Relaxed structures: VBGe2

In VBGe2, every V atom was replaced by Nb or Ta. Each began in the structure of VBGe2, and the atoms and the lattice relaxed within its symmetry.

VBGe2 (R3m), unstable to distortion according to a learned potential, relaxed in PBEsol (GPAW):
{"group": "R3m", "cell": {"a": 3.086, "c": 19.929}, "sites": [["B", "3a", 0, 0, 0.567], ["Ge", "3a", 0, 0, 0.3884], ["Ge", "3a", 0, 0, 0.8347], ["V", "3a", 0, 0, 0.9599]]}

TaBGe2 (R3m), held on the lattice of VBGe2, relaxed in PBEsol (GPAW):
{"group": "R3m", "cell": {"a": 3.085, "c": 19.932}, "sites": [["B", "3a", 0, 0, 0.4396], ["Ge", "3a", 0, 0, 0.1675], ["Ge", "3a", 0, 0, 0.6042], ["Ta", "3a", 0, 0, 0.0387]]}
